Crystal record: Nb3V3Fe2 (C2/m)

Nb3V3Fe2 was modelled from Nb3Ru (P4/mmm) by replacing Ru by Fe, then replacing 50% of the Nb by V in an ordered pattern, then rearranging the Nb and V atoms into a pattern of space group C2/m.

We optimised the atoms and lattice with plane-wave r2SCAN in VASP, keeping the symmetry. For comparison we relaxed it with PBEsol (VASP) and the machine-learned potential PET-OMat-S.

Computing times, on virtual CPUs of a shared AMD EPYC server
Method | k-points | One run
r2SCAN (VASP) | 9×9×9 | not given
r2SCAN (GPAW) | 9×9×9 | 17 min on 8 CPUs
PBEsol (VASP) | 9×9×9 | not given
SCAN+rVV10 (VASP) | 9×9×9 | not given
PET-OMat-S | n/a | under 1 s on 1 CPU
One run is the wall time to compute the 8-atom cell from scratch, at fixed geometry with those k-points, plus any analysis of its bands, orbitals and charges, which differs between methods.

The properties listed below are for a state with no moment on Fe. The density of states is a broadened average over interpolated bands, and can be 20% or more from the value at the Fermi level itself.

data_Nb3V3Fe2
_symmetry_space_group_name_H-M 'C2/m'
_symmetry_Int_Tables_number 12
_cell_length_a 8.529
_cell_length_b 6.113
_cell_length_c 6.086
_cell_angle_alpha 90
_cell_angle_beta 134.46
_cell_angle_gamma 90
loop_
_atom_site_label
_atom_site_fract_x
_atom_site_fract_y
_atom_site_fract_z
Nb1 0 0 0
V1 0 0 0.5
Nb2 0.25 0.25 0.5
V2 0.25 0.25 0
Fe1 0 0.5 0.5
Fe2 0 0.5 0

Method | Formation energy (eV/atom) | Volume per atom (Å³) | Bulk modulus (GPa) | Density of states at E_F (states/eV per atom)
r2SCAN | 0.116 | 14.15 | n/a | 0.64
PBEsol | −0.020 | 13.83 | n/a | 0.74
PET-OMat-S | 0.023 | 14.52 | 181 | n/a

It has no band gap in r2SCAN, and the states at the Fermi level are mainly V d and Fe d.

At 0 K, PET-OMat-S finds no imaginary vibration in a supercell of 64 atoms. In r2SCAN another ordering, of space group Fmmm, lies 2 meV/atom lower.